Relaxed structures: PbSrHf2O6

In PbSrHf2O6, every Hf atom was replaced by Ti, Zr or Sn. Each began in the structure of PbSrHf2O6, and the atoms and the lattice relaxed within its symmetry.

PbSrTi2O6 (Pmm2), held on the lattice of PbSrHf2O6, relaxed in PBE:
{"group": "Pmm2", "cell": {"a": 4.148, "b": 8.319, "c": 4.213}, "sites": [["O", "1a", 0, 0, 0.9693], ["O", "1b", 0, 0.5, 0.9681], ["O", "2g", 0, 0.2717, 0.4806], ["O", "2h", 0.5, 0.2562, 0.968], ["Pb", "1c", 0.5, 0, 0.2853], ["Sr", "1d", 0.5, 0.5, 0.3728], ["Ti", "2g", 0, 0.2605, 0.8938]]}
